Computed properties of Pd2Pt3Ni2 (I4mm)

This crystal was modelled from Co2Pt3Ni2 (Fmm2; itself made from Ni by substitution) by replacing Co by Pd.

Method
Our DFT code relaxed the cell in PBEsol, with our DFT code's soft PAW datasets, plane waves to 420 eV, Gaussian smearing of 0.1 eV. That geometry also served for the hybrid HSE06 (our DFT code) and r2SCAN (VASP). A copy was also relaxed with the machine-learned potential PET-OMat-S.

Computing times, on virtual CPUs of a shared AMD EPYC server
Method | k-points | One run
PBEsol (our DFT code) | 14×14×14 | 2.8 min on 2 CPUs
r2SCAN (VASP) | 14×14×14 | not given
r2SCAN-L (VASP) | 14×14×14 | not given
HSE06 (our DFT code) | 11×11×11 | 3.4 min on 16 CPUs
HISS (our DFT code) | 11×11×11 | 2.4 min on 16 CPUs
PET-OMat-S | n/a | under 1 s on 1 CPU
PBEsol+DMFT (w2dynamics) | 14×14×14 | not given
One run is the wall time to compute the 7-atom cell from scratch, at fixed geometry with those k-points, plus any analysis of its bands, orbitals and charges, which differs between methods. DMFT's k-points and times are for primitive cells, which can have fewer atoms, and one run covers its bands and all the iterations of its loop.

HSE06 tends to make a metal's bands too wide and its moments too large, so a GGA is often nearer to measurement. The density of states is a broadened average over interpolated bands, and can be 20% or more from the value at the Fermi level itself. Bulk Pd2Pt3Ni2 was computed with parallel spins. At its relaxed geometry under PBEsol, one antiparallel start ends within 15 meV per magnetic atom, so the true order is left open.

Structure
The crystal is tetragonal (I4mm). Its primitive cell in extended XYZ format, in Å:
7
Lattice="1.9239 0 1.9239 1.9239 0 -1.9239 0 12.8734 1.9239" pbc="T T T"
Pd 1.924 3.994 1.924
Pd 1.924 10.882 1.924
Ni 1.924 5.715 0
Ni 1.924 7.156 1.924
Pt 1.924 12.869 0
Pt 1.924 1.995 0
Pt 1.924 8.882 0

Properties
Property | Method and value
Formation energy (eV/atom) | PBEsol gives −0.008, PET-OMat-S gives −0.025
Spin moment per atom (μB) | PBEsol gives 0.28, HSE06 gives 0.54, r2SCAN gives 0.46
Volume per atom (Å³) | PBEsol gives 13.61, PET-OMat-S gives 14.16
Bulk modulus (GPa) | PET-OMat-S gives 205
Density of states at E_F (states/eV per atom) | PBEsol gives 1.71, HSE06 gives 0.58, r2SCAN gives 1.16

It has no band gap in PBEsol, and the states at the Fermi level are mainly Pt d, Ni d and Pd d. It has none in HSE06 or HISS either. Dynamical mean-field theory (PBEsol+DMFT in w2dynamics; U = 8.5 eV and J = 0.93 eV on Ni d; U = 5.1 eV and J = 0.7 eV on Pd d) describes the paramagnet at 600 K. Such results depend on U and J. The paramagnet is a Fermi liquid. It has a mass enhancement of 1.6 and no large unscreened d moment.

Stability
At 0 K, PET-OMat-S finds no imaginary vibration in a supercell of 28 atoms.